Relaxed structures: ZrRuNiSi2

In ZrRuNiSi2, every Zr atom was replaced by Ti, Nb or Hf. Each began in the structure of ZrRuNiSi2, and the atoms and the lattice relaxed within its symmetry.

HfRuNiSi2 (I-4m2), relaxed in PBE (VASP):
{"group": "I-4m2", "cell": {"a": 3.824, "c": 9.928}, "sites": [["Hf", "2a", 0, 0, 0], ["Ni", "2c", 0, 0.5, 0.25], ["Ru", "2d", 0, 0.5, 0.75], ["Si", "4e", 0, 0, 0.3837]]}

NbRuNiSi2 (I-4m2), held on the lattice of ZrRuNiSi2, relaxed in PBE (VASP):
{"group": "I-4m2", "cell": {"a": 3.836, "c": 9.988}, "sites": [["Nb", "2a", 0, 0, 0], ["Ni", "2c", 0, 0.5, 0.25], ["Ru", "2d", 0, 0.5, 0.75], ["Si", "4e", 0, 0, 0.3834]]}
